Relaxed structures: Sr4HgPb2

In Sr4HgPb2, one Sr atom in 16 (7-fold site) was replaced by K, Sc or Lu. All runs used one cell of 28 atoms, in which the atoms and the lattice relaxed.

Sr4HgPb2 (R-3m), relaxed in r2SCAN+rVV10 (our DFT code):
{"group": "R-3m", "cell": {"a": 5.678, "c": 27.802}, "sites": [["Hg", "3a", 0, 0, 0], ["Pb", "6c", 0, 0, 0.2484], ["Sr", "6c", 0, 0, 0.1239], ["Sr", "6c", 0, 0, 0.3741]]}

Sr4HgPb2 (R-3m), relaxed in PBE0 (our DFT code):
{"group": "R-3m", "cell": {"a": 5.724, "c": 28.056}, "sites": [["Hg", "3a", 0, 0, 0], ["Pb", "6c", 0, 0, 0.2488], ["Sr", "6c", 0, 0, 0.1245], ["Sr", "6c", 0, 0, 0.3746]]}

Sr4HgPb2 (R-3m), relaxed in HSE06 (VASP):
{"group": "R-3m", "cell": {"a": 5.72, "c": 28.098}, "sites": [["Hg", "3a", 0, 0, 0], ["Pb", "6c", 0, 0, 0.2487], ["Sr", "6c", 0, 0, 0.1244], ["Sr", "6c", 0, 0, 0.3745]]}

K substituting for Sr (7-fold site) in Sr4HgPb2 (R-3m), 1 in 16, relaxed in r2SCAN (our DFT code):
{"group": "R3m", "cell": {"a": 11.452, "c": 28.043}, "sites": [["Hg", "3a", 0, 0, 0.5026], ["Hg", "9b", 0.1689, 0.3378, 0.8322], ["K", "3a", 0, 0, 0.8757], ["Pb", "3a", 0, 0, 0.252], ["Pb", "3a", 0, 0, 0.7479], ["Pb", "9b", 0.0007, 0.5004, 0.7479], ["Pb", "9b", 0.008, 0.504, 0.2516], ["Sr", "3a", 0, 0, 0.1253], ["Sr", "3a", 0, 0, 0.377], ["Sr", "3a", 0, 0, 0.6252], ["Sr", "9b", 0.0002, 0.5001, 0.8741], ["Sr", "9b", 0.0015, 0.5008, 0.3758], ["Sr", "9b", 0.0037, 0.5019, 0.6225], ["Sr", "9b", 0.1683, 0.3367, 0.4607]]}

K substituting for Sr (7-fold site) in Sr4HgPb2 (R-3m), 1 in 16, relaxed in PBEsol (our DFT code):
{"group": "R3m", "cell": {"a": 11.326, "c": 27.678}, "sites": [["Hg", "3a", 0, 0, 0.502], ["Hg", "9b", 0.1692, 0.3384, 0.8322], ["K", "3a", 0, 0, 0.8761], ["Pb", "3a", 0, 0, 0.2513], ["Pb", "3a", 0, 0, 0.7485], ["Pb", "9b", 0.0005, 0.5002, 0.7484], ["Pb", "9b", 0.0076, 0.5038, 0.2512], ["Sr", "3a", 0, 0, 0.1253], ["Sr", "3a", 0, 0, 0.3768], ["Sr", "3a", 0, 0, 0.6251], ["Sr", "9b", 0.0002, 0.5001, 0.8741], ["Sr", "9b", 0.0016, 0.5008, 0.3759], ["Sr", "9b", 0.0035, 0.5017, 0.6225], ["Sr", "9b", 0.1684, 0.3368, 0.4606]]}

K substituting for Sr (7-fold site) in Sr4HgPb2 (R-3m), 1 in 16, relaxed in r2SCAN+rVV10 (our DFT code):
{"group": "R3m", "cell": {"a": 11.373, "c": 27.834}, "sites": [["Hg", "3a", 0, 0, 0.5022], ["Hg", "9b", 0.1684, 0.3368, 0.8324], ["K", "3a", 0, 0, 0.8758], ["Pb", "3a", 0, 0, 0.2518], ["Pb", "3a", 0, 0, 0.7481], ["Pb", "9b", 0.0006, 0.5003, 0.7481], ["Pb", "9b", 0.0075, 0.5038, 0.2514], ["Sr", "3a", 0, 0, 0.1253], ["Sr", "3a", 0, 0, 0.3767], ["Sr", "3a", 0, 0, 0.6252], ["Sr", "9b", 0.0003, 0.5002, 0.8742], ["Sr", "9b", 0.0015, 0.5007, 0.3757], ["Sr", "9b", 0.0041, 0.502, 0.6226], ["Sr", "9b", 0.1683, 0.3366, 0.4605]]}

Sc substituting for Sr (7-fold site) in Sr4HgPb2 (R-3m), 1 in 16, spin-polarized, relaxed in r2SCAN (our DFT code):
{"group": "R3m", "cell": {"a": 11.317, "c": 27.859}, "sites": [["Hg", "3a", 0, 0, 0.9989], ["Hg", "9b", 0.0246, 0.5123, 0.0031], ["Pb", "3a", 0, 0, 0.2533], ["Pb", "3a", 0, 0, 0.7523], ["Pb", "9b", 0.1672, 0.3345, 0.5814], ["Pb", "9b", 0.1747, 0.3493, 0.0826], ["Sc", "3a", 0, 0, 0.3708], ["Sr", "3a", 0, 0, 0.1216], ["Sr", "3a", 0, 0, 0.6277], ["Sr", "3a", 0, 0, 0.8745], ["Sr", "9b", 0.0024, 0.5012, 0.1246], ["Sr", "9b", 0.0025, 0.5013, 0.6251], ["Sr", "9b", 0.0055, 0.5028, 0.3728], ["Sr", "9b", 0.1683, 0.3366, 0.2107]]}

Sc substituting for Sr (7-fold site) in Sr4HgPb2 (R-3m), 1 in 16, spin-polarized, relaxed in PBEsol (our DFT code):
{"group": "R3m", "cell": {"a": 11.186, "c": 27.535}, "sites": [["Hg", "3a", 0, 0, 0.9987], ["Hg", "9b", 0.0244, 0.5122, 0.0032], ["Pb", "3a", 0, 0, 0.2546], ["Pb", "3a", 0, 0, 0.7519], ["Pb", "9b", 0.1671, 0.3341, 0.5821], ["Pb", "9b", 0.1757, 0.3514, 0.0817], ["Sc", "3a", 0, 0, 0.371], ["Sr", "3a", 0, 0, 0.1216], ["Sr", "3a", 0, 0, 0.6277], ["Sr", "3a", 0, 0, 0.8744], ["Sr", "9b", 0.0016, 0.5008, 0.1248], ["Sr", "9b", 0.0032, 0.5016, 0.6247], ["Sr", "9b", 0.0045, 0.5023, 0.3731], ["Sr", "9b", 0.1678, 0.3356, 0.2104]]}

Sc substituting for Sr (7-fold site) in Sr4HgPb2 (R-3m), 1 in 16, spin-polarized, relaxed in r2SCAN+rVV10 (our DFT code):
{"group": "R3m", "cell": {"a": 11.236, "c": 27.671}, "sites": [["Hg", "3a", 0, 0, 0.9988], ["Hg", "9b", 0.0237, 0.5119, 0.0031], ["Pb", "3a", 0, 0, 0.2531], ["Pb", "3a", 0, 0, 0.7521], ["Pb", "9b", 0.1672, 0.3344, 0.5817], ["Pb", "9b", 0.1752, 0.3504, 0.0824], ["Sc", "3a", 0, 0, 0.3715], ["Sr", "3a", 0, 0, 0.122], ["Sr", "3a", 0, 0, 0.6276], ["Sr", "3a", 0, 0, 0.8744], ["Sr", "9b", 0.0014, 0.5007, 0.1248], ["Sr", "9b", 0.0022, 0.5011, 0.6248], ["Sr", "9b", 0.0048, 0.5024, 0.373], ["Sr", "9b", 0.1681, 0.3361, 0.2103]]}

Sc substituting for Sr (7-fold site) in Sr4HgPb2 (R-3m), 1 in 16, spin-polarized, relaxed in PBE0 (our DFT code):
{"group": "R3m", "cell": {"a": 11.313, "c": 27.898}, "sites": [["Hg", "3a", 0, 0, 0.9994], ["Hg", "9b", 0.0233, 0.5116, 0.0029], ["Pb", "3a", 0, 0, 0.2534], ["Pb", "3a", 0, 0, 0.7514], ["Pb", "9b", 0.1673, 0.3346, 0.5823], ["Pb", "9b", 0.1772, 0.3544, 0.0817], ["Sc", "3a", 0, 0, 0.3735], ["Sr", "3a", 0, 0, 0.1231], ["Sr", "3a", 0, 0, 0.6272], ["Sr", "3a", 0, 0, 0.8738], ["Sr", "9b", 0.0003, 0.5002, 0.1255], ["Sr", "9b", 0.0015, 0.5008, 0.6238], ["Sr", "9b", 0.0043, 0.5021, 0.3735], ["Sr", "9b", 0.1685, 0.337, 0.2097]]}

Sc substituting for Sr (7-fold site) in Sr4HgPb2 (R-3m), 1 in 16, spin-polarized, relaxed in HSE06 (VASP):
{"group": "R3m", "cell": {"a": 11.301, "c": 27.926}, "sites": [["Hg", "3a", 0, 0, 0.9996], ["Hg", "9b", 0.0224, 0.5112, 0.0028], ["Pb", "3a", 0, 0, 0.2532], ["Pb", "3a", 0, 0, 0.7515], ["Pb", "9b", 0.1673, 0.3345, 0.5822], ["Pb", "9b", 0.1772, 0.3543, 0.0818], ["Sc", "3a", 0, 0, 0.3734], ["Sr", "3a", 0, 0, 0.123], ["Sr", "3a", 0, 0, 0.6272], ["Sr", "3a", 0, 0, 0.8739], ["Sr", "9b", 0.0003, 0.5001, 0.1255], ["Sr", "9b", 0.0015, 0.5007, 0.6238], ["Sr", "9b", 0.0041, 0.502, 0.3735], ["Sr", "9b", 0.1683, 0.3367, 0.2097]]}

Lu substituting for Sr (7-fold site) in Sr4HgPb2 (R-3m), 1 in 16, spin-polarized, relaxed in r2SCAN (our DFT code):
{"group": "R3m", "cell": {"a": 11.338, "c": 27.896}, "sites": [["Hg", "3a", 0, 0, 0.499], ["Hg", "9b", 0.0199, 0.51, 0.5025], ["Lu", "3a", 0, 0, 0.8723], ["Pb", "3a", 0, 0, 0.252], ["Pb", "3a", 0, 0, 0.7522], ["Pb", "9b", 0.1672, 0.3344, 0.0816], ["Pb", "9b", 0.1738, 0.3477, 0.5831], ["Sr", "3a", 0, 0, 0.1273], ["Sr", "3a", 0, 0, 0.3748], ["Sr", "3a", 0, 0, 0.6218], ["Sr", "9b", 0.0011, 0.5006, 0.6247], ["Sr", "9b", 0.0027, 0.5013, 0.1251], ["Sr", "9b", 0.004, 0.502, 0.8728], ["Sr", "9b", 0.1687, 0.3374, 0.7104]]}

Lu substituting for Sr (7-fold site) in Sr4HgPb2 (R-3m), 1 in 16, spin-polarized, relaxed in PBEsol (our DFT code):
{"group": "R3m", "cell": {"a": 11.213, "c": 27.566}, "sites": [["Hg", "3a", 0, 0, 0.9988], ["Hg", "9b", 0.0195, 0.5097, 0.0025], ["Lu", "3a", 0, 0, 0.3719], ["Pb", "3a", 0, 0, 0.2529], ["Pb", "3a", 0, 0, 0.7516], ["Pb", "9b", 0.1671, 0.3341, 0.5822], ["Pb", "9b", 0.174, 0.348, 0.0824], ["Sr", "3a", 0, 0, 0.122], ["Sr", "3a", 0, 0, 0.6275], ["Sr", "3a", 0, 0, 0.8748], ["Sr", "9b", 0.0009, 0.5005, 0.1248], ["Sr", "9b", 0.0028, 0.5014, 0.6248], ["Sr", "9b", 0.0032, 0.5016, 0.3732], ["Sr", "9b", 0.1682, 0.3363, 0.2102]]}

Lu substituting for Sr (7-fold site) in Sr4HgPb2 (R-3m), 1 in 16, spin-polarized, relaxed in r2SCAN+rVV10 (our DFT code):
{"group": "R3m", "cell": {"a": 11.255, "c": 27.694}, "sites": [["Hg", "3a", 0, 0, 0.9987], ["Hg", "9b", 0.019, 0.5095, 0.0025], ["Lu", "3a", 0, 0, 0.372], ["Pb", "3a", 0, 0, 0.2521], ["Pb", "3a", 0, 0, 0.7518], ["Pb", "9b", 0.1672, 0.3344, 0.5819], ["Pb", "9b", 0.1741, 0.3482, 0.0829], ["Sr", "3a", 0, 0, 0.1223], ["Sr", "3a", 0, 0, 0.6274], ["Sr", "3a", 0, 0, 0.8745], ["Sr", "9b", 0.0001, 0.5001, 0.1249], ["Sr", "9b", 0.0022, 0.5011, 0.6247], ["Sr", "9b", 0.0037, 0.5019, 0.3732], ["Sr", "9b", 0.1681, 0.3363, 0.2101]]}

Lu substituting for Sr (7-fold site) in Sr4HgPb2 (R-3m), 1 in 16, spin-polarized, relaxed in PBE0 (our DFT code):
{"group": "R3m", "cell": {"a": 11.34, "c": 27.92}, "sites": [["Hg", "3a", 0, 0, 0.9994], ["Hg", "9b", 0.0157, 0.5079, 0.0021], ["Lu", "3a", 0, 0, 0.3733], ["Pb", "3a", 0, 0, 0.2525], ["Pb", "3a", 0, 0, 0.7511], ["Pb", "9b", 0.1673, 0.3346, 0.5825], ["Pb", "9b", 0.1746, 0.3492, 0.0825], ["Sr", "3a", 0, 0, 0.1237], ["Sr", "3a", 0, 0, 0.6268], ["Sr", "3a", 0, 0, 0.874], ["Sr", "9b", 0.0013, 0.5007, 0.6239], ["Sr", "9b", 0.0033, 0.5017, 0.3739], ["Sr", "9b", 0.1671, 0.3342, 0.4588], ["Sr", "9b", 0.1684, 0.3368, 0.2094]]}

Lu substituting for Sr (7-fold site) in Sr4HgPb2 (R-3m), 1 in 16, spin-polarized, relaxed in HSE06 (VASP):
{"group": "R3m", "cell": {"a": 11.328, "c": 27.953}, "sites": [["Hg", "3a", 0, 0, 0.9995], ["Hg", "9b", 0.0152, 0.5076, 0.0021], ["Lu", "3a", 0, 0, 0.3732], ["Pb", "3a", 0, 0, 0.2524], ["Pb", "3a", 0, 0, 0.7512], ["Pb", "9b", 0.1673, 0.3346, 0.5824], ["Pb", "9b", 0.1745, 0.3491, 0.0825], ["Sr", "3a", 0, 0, 0.1237], ["Sr", "3a", 0, 0, 0.6268], ["Sr", "3a", 0, 0, 0.874], ["Sr", "9b", 0.0014, 0.5007, 0.624], ["Sr", "9b", 0.0032, 0.5016, 0.3739], ["Sr", "9b", 0.1671, 0.3342, 0.4588], ["Sr", "9b", 0.1683, 0.3366, 0.2094]]}
